Relaxed structures: Sc3In2Al3N8

Biaxial strain was applied to Sc3In2Al3N8 in the (010) plane. Positive strain is tensile. Indices refer to the conventional cell of the ordered crystal (Cm). The atoms and the rest of the lattice relaxed, so that the only stress is the imposed one.

Sc3In2Al3N8 (Cm), relaxed in PBE (VASP):
{"group": "Cm", "cell": {"a": 9.812, "b": 4.481, "c": 8.875, "beta": 116.93}, "sites": [["Al", "2a", 0.0008, 0, 0.497], ["Al", "2a", 0.2523, 0.5, 0.6278], ["Al", "2a", 0.4978, 0.5, 0.9943], ["In", "2a", 0.25, 0, 0.375], ["In", "2a", 0.4999, 0, 0.7493], ["N", "2a", 0.0004, 0.5, 0.0078], ["N", "2a", 0.0187, 0.5, 0.5069], ["N", "2a", 0.2302, 0, 0.6185], ["N", "2a", 0.2342, 0, 0.1094], ["N", "2a", 0.2685, 0.5, 0.8749], ["N", "2a", 0.2687, 0.5, 0.3971], ["N", "2a", 0.4856, 0.5, 0.7482], ["N", "2a", 0.4921, 0.5, 0.2508], ["Sc", "2a", 0.0031, 0.5, 0.2538], ["Sc", "2a", 0.2482, 0, 0.8684], ["Sc", "2a", 0.2493, 0.5, 0.1207]]}

Sc3In2Al3N8 (Cm), +0.75% biaxial strain in the (010) plane, relaxed in PBE (VASP):
{"group": "Cm", "cell": {"a": 9.886, "b": 4.452, "c": 8.939, "beta": 116.92}, "sites": [["Al", "2a", 0.0013, 0, 0.4935], ["Al", "2a", 0.2522, 0.5, 0.6275], ["Al", "2a", 0.4977, 0.5, 0.9913], ["In", "2a", 0.2497, 0, 0.3747], ["In", "2a", 0.4999, 0, 0.748], ["N", "2a", 0.0005, 0.5, 0.0081], ["N", "2a", 0.0189, 0.5, 0.5067], ["N", "2a", 0.2301, 0, 0.619], ["N", "2a", 0.2343, 0, 0.1095], ["N", "2a", 0.2683, 0.5, 0.8761], ["N", "2a", 0.2697, 0.5, 0.3989], ["N", "2a", 0.4853, 0.5, 0.7519], ["N", "2a", 0.4916, 0.5, 0.2535], ["Sc", "2a", 0.0028, 0.5, 0.2532], ["Sc", "2a", 0.2488, 0, 0.8685], ["Sc", "2a", 0.249, 0.5, 0.1197]]}

Sc3In2Al3N8 (Cm), +1.5% biaxial strain in the (010) plane, relaxed in PBE (VASP):
{"group": "Cm", "cell": {"a": 9.959, "b": 4.423, "c": 9.005, "beta": 116.92}, "sites": [["Al", "2a", 0.0019, 0, 0.4903], ["Al", "2a", 0.2521, 0.5, 0.627], ["Al", "2a", 0.4974, 0.5, 0.9891], ["In", "2a", 0.2495, 0, 0.3743], ["In", "2a", 0.5, 0, 0.7466], ["N", "2a", 0.0006, 0.5, 0.0086], ["N", "2a", 0.0192, 0.5, 0.5064], ["N", "2a", 0.2299, 0, 0.6194], ["N", "2a", 0.2346, 0, 0.1097], ["N", "2a", 0.2679, 0.5, 0.8774], ["N", "2a", 0.271, 0.5, 0.4008], ["N", "2a", 0.4848, 0.5, 0.7554], ["N", "2a", 0.4912, 0.5, 0.2553], ["Sc", "2a", 0.0022, 0.5, 0.2523], ["Sc", "2a", 0.2485, 0.5, 0.1187], ["Sc", "2a", 0.2493, 0, 0.8686]]}

Sc3In2Al3N8 (Cm), +2.25% biaxial strain in the (010) plane, relaxed in PBE (VASP):
{"group": "Cm", "cell": {"a": 10.033, "b": 4.395, "c": 9.072, "beta": 116.92}, "sites": [["Al", "2a", 0.0025, 0, 0.4873], ["Al", "2a", 0.2521, 0.5, 0.6262], ["Al", "2a", 0.497, 0.5, 0.9879], ["In", "2a", 0.0001, 0.5, 0.745], ["In", "2a", 0.2494, 0, 0.3739], ["N", "2a", 0.0006, 0.5, 0.0093], ["N", "2a", 0.0197, 0.5, 0.506], ["N", "2a", 0.2296, 0, 0.6198], ["N", "2a", 0.2352, 0, 0.1103], ["N", "2a", 0.2673, 0.5, 0.879], ["N", "2a", 0.2728, 0.5, 0.4031], ["N", "2a", 0.4842, 0.5, 0.7588], ["N", "2a", 0.4908, 0.5, 0.2563], ["Sc", "2a", 0.0011, 0.5, 0.251], ["Sc", "2a", 0.2478, 0.5, 0.1174], ["Sc", "2a", 0.2498, 0, 0.8686]]}

Sc3In2Al3N8 (Cm), +2.25% biaxial strain in the (010) plane, other dimensions held, relaxed in PBE (VASP):
{"group": "Cm", "cell": {"a": 10.033, "b": 4.482, "c": 9.072, "beta": 116.92}, "sites": [["Al", "2a", 0.0017, 0, 0.4876], ["Al", "2a", 0.2525, 0.5, 0.6264], ["Al", "2a", 0.4974, 0.5, 0.987], ["In", "2a", 0, 0.5, 0.7458], ["In", "2a", 0.2493, 0, 0.3743], ["N", "2a", 0.0005, 0.5, 0.0089], ["N", "2a", 0.0195, 0.5, 0.5066], ["N", "2a", 0.2295, 0, 0.6196], ["N", "2a", 0.2349, 0, 0.1104], ["N", "2a", 0.2676, 0.5, 0.8784], ["N", "2a", 0.2716, 0.5, 0.4024], ["N", "2a", 0.4847, 0.5, 0.7579], ["N", "2a", 0.4911, 0.5, 0.2571], ["Sc", "2a", 0.0016, 0.5, 0.2519], ["Sc", "2a", 0.2483, 0.5, 0.1175], ["Sc", "2a", 0.2498, 0, 0.8684]]}
